Relaxed structures: CdSe

In CdSe, every Se atom was replaced by S or Te. Each began in the structure of CdSe, and the atoms and the lattice relaxed within its symmetry.

CdSe (P63mc), relaxed in PBE+SOC:
{"group": "P6_3mc", "cell": {"a": 4.382, "c": 7.154}, "sites": [["Cd", "2b", "1/3", "2/3", 0.0001], ["Se", "2b", "1/3", "2/3", 0.3758]]}

CdTe (P63mc), relaxed in PBE+SOC:
{"group": "P6_3mc", "cell": {"a": 4.675, "c": 7.669}, "sites": [["Cd", "2b", "1/3", "2/3", 0.0007], ["Te", "2b", "1/3", "2/3", 0.3752]]}
